Tetragonal ScTi2TaO8 from first principles

This crystal was derived from LaTi2TaO8 (I-4m2; itself made from ZrSiO4 by substitution) by replacing La by Sc.

How was it computed?
r2SCAN: meta-GGA DFT (our DFT code), gave the structure
HSE06: hybrid DFT (VASP), at the r2SCAN geometry
PBEsol: plane-wave DFT (our DFT code), relaxed for itself

Computing times, on virtual CPUs of a shared AMD EPYC server
Method | k-points | One run
r2SCAN (our DFT code) | 6×6×6 | 55 s on 1 CPU
PBEsol (our DFT code) | 6×6×6 | 39 s on 1 CPU
r2SCAN+D3(BJ)-ATM (our DFT code) | 6×6×6 | 1.8 min on 1 CPU
DD-r2SCANH (VASP) | 3×3×3 | not given
HSE06 (VASP) | 3×3×3 | not given
HSE06+BSE (VASP) | 5×5×5 | not given
One run is the wall time to compute the 12-atom cell from scratch, at fixed geometry with those k-points, plus any analysis of its bands, orbitals and charges, which differs between methods. One run of DD-r2SCANH (VASP) leaves out the run for its permittivity. The time of a method with +BSE in its name includes its semilocal bands and screening, but not the run whose gap it borrows.

A static permittivity above about 25 can be sensitive to the pseudopotentials for Ta and Ti. Programs then differ by 10 to 40%, and two that agree can share an error.

What does the calculation predict?
Band gap (eV): r2SCAN gives 3.22, HSE06 gives 4.32, PBEsol gives 2.80
Formation energy (eV/atom): r2SCAN gives −3.239, PBEsol gives −3.044
Volume per atom (Å³): r2SCAN gives 11.75, PBEsol gives 11.66
Mean static permittivity: PBEsol gives 34.7
Bulk modulus (GPa): PBEsol gives 204
Harmonic-mean electron mass (m_e): r2SCAN gives 1.055, PBEsol gives 1.015

In r2SCAN the gap is direct; the valence edge is mainly O p; the conduction edge is mainly Ti d and Ta d. Excitons were added by the Bethe-Salpeter equation (HSE06+BSE, in VASP), on PBEsol bands moved rigidly to the gap of HSE06. The equation's k-mesh and limited bands can put its refractive index 5% off, or 10% near the absorption edge. HSE06's gap is often 1 to 3 eV too narrow in a wide-gap crystal, and about 1 eV in a thin film, which puts the excitons too low by as much, and an index up to 15% too high. In HSE06+BSE, the mean refractive index at 589 nm is 2.37.

What is known of its stability?
At 0 K, r2SCAN finds no imaginary vibration at the zone centre.

Where are the atoms?
The crystal is tetragonal (I-4m2). Its primitive cell in POSCAR format:
ScTi2TaO8
1.0
-3.3367 3.3367 3.1654
3.3367 -3.3367 3.1654
3.3367 3.3367 -3.1654
O Ti Sc Ta
8 2 1 1
Direct
0.1124 0.3188 0.7935
0.0467 0.7361 0.6894
0.0467 0.3574 0.3106
0.5253 0.3188 0.2065
0.6812 0.4747 0.7935
0.6426 0.9533 0.6894
0.2639 0.9533 0.3106
0.6812 0.8876 0.2065
0.5 0.5 0
0.25 0.75 0.5
0 0 0
0.75 0.25 0.5